Relaxed structures: AlCl3

Biaxial strain was applied to a sheet of AlCl3 in its plane. Positive strain is tensile. Only the atoms relaxed in the strained cells.

A sheet of AlCl3, relaxed in r2SCAN (VASP):
8
Lattice="5.9455 -0.0018 0 -2.9711 5.1498 0 0 0 15.6826" pbc="T T F"
Cl 2.556 0.721 6.516
Cl -0.652 2.575 6.516
Cl 2.557 4.426 6.516
Al 4.459 0.857 7.841
Al -1.485 4.291 7.841
Cl 0.417 0.722 9.167
Cl 3.626 2.573 9.167
Cl 0.418 4.427 9.167

A sheet of AlCl3, relaxed in LDA (GPAW):
8
Lattice="5.821 -0.0018 0 -2.909 5.0421 0 0 0 15.6826" pbc="T T F"
Cl 2.486 0.736 6.519
Cl -0.604 2.521 6.519
Cl 2.487 4.304 6.519
Al 4.366 0.839 7.841
Al -1.454 4.201 7.841
Cl 0.425 0.736 9.163
Cl 3.516 2.519 9.163
Cl 0.427 4.305 9.163

A sheet of AlCl3, -2% biaxial strain in its plane, relaxed in r2SCAN (VASP):
8
Lattice="5.8266 -0.0018 0 -2.9118 5.0469 0 0 0 15.6826" pbc="T T F"
Cl 2.489 0.735 6.507
Cl -0.606 2.523 6.507
Cl 2.49 4.309 6.507
Al 4.37 0.84 7.841
Al -1.455 4.205 7.841
Cl 0.425 0.736 9.176
Cl 3.521 2.522 9.176
Cl 0.426 4.31 9.176

A sheet of AlCl3, -2% biaxial strain in its plane, relaxed in PBEsol (VASP):
8
Lattice="5.8096 -0.0018 0 -2.9033 5.0322 0 0 0 15.6826" pbc="T T F"
Cl 2.479 0.738 6.503
Cl -0.599 2.516 6.503
Cl 2.48 4.292 6.503
Al 4.357 0.837 7.841
Al -1.451 4.193 7.841
Cl 0.427 0.738 9.18
Cl 3.505 2.515 9.18
Cl 0.428 4.293 9.18

A sheet of AlCl3, -1% biaxial strain in its plane, relaxed in r2SCAN (VASP):
8
Lattice="5.8861 -0.0018 0 -2.9415 5.0984 0 0 0 15.6826" pbc="T T F"
Cl 2.522 0.729 6.512
Cl -0.628 2.549 6.512
Cl 2.523 4.367 6.512
Al 4.415 0.848 7.841
Al -1.47 4.248 7.841
Cl 0.421 0.729 9.171
Cl 3.573 2.548 9.171
Cl 0.423 4.368 9.171

A sheet of AlCl3, -1% biaxial strain in its plane, relaxed in PBEsol (VASP):
8
Lattice="5.8689 -0.0018 0 -2.9329 5.0835 0 0 0 15.6826" pbc="T T F"
Cl 2.513 0.73 6.508
Cl -0.622 2.542 6.508
Cl 2.514 4.351 6.508
Al 4.402 0.846 7.841
Al -1.466 4.236 7.841
Cl 0.422 0.731 9.175
Cl 3.558 2.54 9.175
Cl 0.423 4.351 9.175

A sheet of AlCl3, +1% biaxial strain in its plane, relaxed in r2SCAN (VASP):
8
Lattice="6.005 -0.0019 0 -3.0009 5.2014 0 0 0 15.6826" pbc="T T F"
Cl 2.59 0.714 6.52
Cl -0.675 2.6 6.52
Cl 2.591 4.485 6.52
Al 4.504 0.865 7.841
Al -1.5 4.334 7.841
Cl 0.413 0.715 9.163
Cl 3.679 2.599 9.163
Cl 0.414 4.486 9.163

A sheet of AlCl3, +1% biaxial strain in its plane, relaxed in PBEsol (VASP):
8
Lattice="5.9875 -0.0019 0 -2.9921 5.1862 0 0 0 15.6826" pbc="T T F"
Cl 2.581 0.714 6.516
Cl -0.671 2.593 6.516
Cl 2.583 4.47 6.516
Al 4.491 0.863 7.841
Al -1.496 4.322 7.841
Cl 0.413 0.714 9.166
Cl 3.666 2.592 9.166
Cl 0.414 4.471 9.166

A sheet of AlCl3, +2% biaxial strain in its plane, relaxed in r2SCAN (VASP):
8
Lattice="6.0644 -0.0019 0 -3.0306 5.2529 0 0 0 15.6826" pbc="T T F"
Cl 2.624 0.707 6.523
Cl -0.699 2.626 6.523
Cl 2.625 4.544 6.523
Al 4.549 0.874 7.841
Al -1.515 4.377 7.841
Cl 0.409 0.707 9.159
Cl 3.732 2.625 9.159
Cl 0.41 4.545 9.159

A sheet of AlCl3, +2% biaxial strain in its plane, relaxed in PBEsol (VASP):
8
Lattice="6.0468 -0.0019 0 -3.0218 5.2376 0 0 0 15.6826" pbc="T T F"
Cl 2.616 0.706 6.52
Cl -0.695 2.619 6.52
Cl 2.617 4.53 6.52
Al 4.535 0.871 7.841
Al -1.51 4.364 7.841
Cl 0.408 0.706 9.163
Cl 3.72 2.617 9.163
Cl 0.409 4.53 9.163

A sheet of AlCl3, +2% biaxial strain in its plane, relaxed in LDA (GPAW):
8
Lattice="5.937 -0.0018 0 -2.9669 5.1425 0 0 0 15.6826" pbc="T T F"
Cl 2.553 0.719 6.528
Cl -0.652 2.571 6.528
Cl 2.554 4.421 6.528
Al 4.453 0.856 7.841
Al -1.483 4.285 7.841
Cl 0.416 0.72 9.154
Cl 3.622 2.57 9.154
Cl 0.417 4.421 9.154
